Relaxed structures: W3S5Te

Sheets with different numbers of layers were taken from layered W3S5Te, stacked as in the bulk. Each sheet stands free in vacuum, and its atoms and in-plane lattice relaxed.

W3S5Te (Cm), relaxed in PBE+D3(BJ) (VASP):
{"group": "Cm", "cell": {"a": 12.754, "b": 3.216, "c": 9.783, "beta": 122.68}, "sites": [["S", "2a", 0.114, 0, 0.4711], ["S", "2a", 0.1578, 0.5, 0.081], ["S", "2a", 0.2719, 0.5, 0.8029], ["S", "2a", 0.4376, 0, 0.1358], ["S", "2a", 0.4988, 0.5, 0.76], ["Te", "2a", 0.358, 0, 0.4147], ["W", "2a", 0.1605, 0.5, 0.3284], ["W", "2a", 0.3334, 0, 0.6737], ["W", "2a", 0.4932, 0.5, 0.001]]}

A sheet of W3S5Te (Cm), 1 layer, relaxed in PBE+D3(BJ) (VASP):
9
Lattice="8.4581 -0.0015 0 -0.6114 3.1589 0 0 0 16.5541" pbc="T T F"
S 0.703 1.775 6.515
S 6.113 2.822 6.494
S 3.705 0.717 6.6
W 7.331 1.419 8.047
W 1.859 0.36 8.109
W 4.347 2.48 8.109
S 0.63 1.761 9.641
S 6.176 2.834 9.625
Te 3.706 0.717 10.081

A sheet of W3S5Te (Cm), 2 layers, relaxed in PBE+D3(BJ) (VASP):
18
Lattice="8.4577 -0.001 0 -0.6112 3.1578 0 0 0 22.8763" pbc="T T F"
S 0.677 1.769 6.483
S 6.102 2.819 6.466
S 3.682 0.713 6.559
W 7.312 1.415 8.024
W 1.834 0.355 8.072
W 4.33 2.476 8.067
S 0.616 1.757 9.615
S 6.151 2.829 9.6
Te 3.684 0.713 10.022
S 5.627 1.089 12.848
S 0.208 0.04 12.863
S 2.593 2.14 12.973
W 6.227 2.843 14.401
W 3.858 0.747 14.467
W 0.746 1.783 14.466
S 0.134 0.026 15.999
S 5.684 1.1 15.981
Te 2.6 2.141 16.435
